Relaxed structures: MnN

Biaxial strain was applied to MnN in the (001) plane. Positive strain is tensile. The atoms and the rest of the lattice relaxed, so that the only stress is the imposed one.

MnN (I4/mmm), spin-polarized, relaxed in PBEsol (VASP):
{"group": "I4/mmm", "cell": {"a": 2.904, "c": 4.043}, "sites": [["Mn", "2a", 0, 0, 0], ["N", "2b", 0, 0, 0.5]]}

MnN (I4/mmm), spin-polarized, relaxed in LDA (our DFT code):
{"group": "I4/mmm", "cell": {"a": 2.851, "c": 3.966}, "sites": [["Mn", "2a", 0, 0, 0], ["N", "2b", 0, 0, 0.5]]}

MnN (I4/mmm), spin-polarized, relaxed in TM (VASP):
{"group": "I4/mmm", "cell": {"a": 2.938, "c": 4.106}, "sites": [["Mn", "2a", 0, 0, 0], ["N", "2b", 0, 0, 0.5]]}

MnN (I4/mmm), -1% biaxial strain in the (001) plane, spin-polarized, relaxed in PBEsol (VASP) (doubtful):
{"group": "I4/mmm", "cell": {"a": 2.875, "c": 4.063}, "sites": [["Mn", "2a", 0, 0, 0], ["N", "2b", 0, 0, 0.5]]}

MnN (I4/mmm), -1% biaxial strain in the (001) plane, spin-polarized, relaxed in LDA (our DFT code):
{"group": "I4/mmm", "cell": {"a": 2.822, "c": 3.982}, "sites": [["Mn", "2a", 0, 0, 0], ["N", "2b", 0, 0, 0.5]]}

MnN (I4/mmm), -1% biaxial strain in the (001) plane, spin-polarized, relaxed in r2SCAN (our DFT code):
{"group": "Fm-3m", "cell": {"a": 4.166}, "sites": [["Mn", "4a", 0, 0, 0], ["N", "4b", 0, 0, 0.5]]}

MnN (I4/mmm), -1% biaxial strain in the (001) plane, spin-polarized, relaxed in TM (VASP):
{"group": "I4/mmm", "cell": {"a": 2.909, "c": 4.125}, "sites": [["Mn", "2a", 0, 0, 0], ["N", "2b", 0, 0, 0.5]]}

MnN (I4/mmm), +1% biaxial strain in the (001) plane, spin-polarized, relaxed in PBEsol (VASP):
{"group": "I4/mmm", "cell": {"a": 2.933, "c": 4.024}, "sites": [["Mn", "2a", 0, 0, 0], ["N", "2b", 0, 0, 0.5]]}

MnN (I4/mmm), +1% biaxial strain in the (001) plane, spin-polarized, relaxed in LDA (our DFT code):
{"group": "I4/mmm", "cell": {"a": 2.88, "c": 3.951}, "sites": [["Mn", "2a", 0, 0, 0], ["N", "2b", 0, 0, 0.5]]}

MnN (I4/mmm), +1% biaxial strain in the (001) plane, spin-polarized, relaxed in r2SCAN (our DFT code):
{"group": "I4/mmm", "cell": {"a": 3.006, "c": 4.127}, "sites": [["Mn", "2a", 0, 0, 0], ["N", "2b", 0, 0, 0.5]]}

MnN (I4/mmm), +1% biaxial strain in the (001) plane, spin-polarized, relaxed in TM (VASP):
{"group": "I4/mmm", "cell": {"a": 2.968, "c": 4.093}, "sites": [["Mn", "2a", 0, 0, 0], ["N", "2b", 0, 0, 0.5]]}

MnN (I4/mmm), +2% biaxial strain in the (001) plane, spin-polarized, relaxed in PBEsol (VASP):
{"group": "I4/mmm", "cell": {"a": 2.962, "c": 4.007}, "sites": [["Mn", "2a", 0, 0, 0], ["N", "2b", 0, 0, 0.5]]}

MnN (I4/mmm), +2% biaxial strain in the (001) plane, spin-polarized, relaxed in LDA (our DFT code):
{"group": "I4/mmm", "cell": {"a": 2.908, "c": 3.938}, "sites": [["Mn", "2a", 0, 0, 0], ["N", "2b", 0, 0, 0.5]]}

MnN (I4/mmm), +2% biaxial strain in the (001) plane, spin-polarized, relaxed in r2SCAN (our DFT code):
{"group": "I4/mmm", "cell": {"a": 3.035, "c": 4.11}, "sites": [["Mn", "2a", 0, 0, 0], ["N", "2b", 0, 0, 0.5]]}

MnN (I4/mmm), +2% biaxial strain in the (001) plane, spin-polarized, relaxed in TM (VASP):
{"group": "I4/mmm", "cell": {"a": 2.997, "c": 4.081}, "sites": [["Mn", "2a", 0, 0, 0], ["N", "2b", 0, 0, 0.5]]}

MnN (I4/mmm), +2% biaxial strain in the (001) plane, other dimensions held, spin-polarized, relaxed in PBEsol (VASP):
{"group": "I4/mmm", "cell": {"a": 2.962, "c": 4.043}, "sites": [["Mn", "2a", 0, 0, 0], ["N", "2b", 0, 0, 0.5]]}

MnN (I4/mmm), +2% biaxial strain in the (001) plane, other dimensions held, spin-polarized, relaxed in LDA (our DFT code):
{"group": "I4/mmm", "cell": {"a": 2.908, "c": 3.966}, "sites": [["Mn", "2a", 0, 0, 0], ["N", "2b", 0, 0, 0.5]]}

MnN (I4/mmm), +2% biaxial strain in the (001) plane, other dimensions held, spin-polarized, relaxed in r2SCAN (our DFT code):
{"group": "I4/mmm", "cell": {"a": 3.035, "c": 4.146}, "sites": [["Mn", "2a", 0, 0, 0], ["N", "2b", 0, 0, 0.5]]}

MnN (I4/mmm), +2% biaxial strain in the (001) plane, other dimensions held, spin-polarized, relaxed in TM (VASP):
{"group": "I4/mmm", "cell": {"a": 2.997, "c": 4.106}, "sites": [["Mn", "2a", 0, 0, 0], ["N", "2b", 0, 0, 0.5]]}
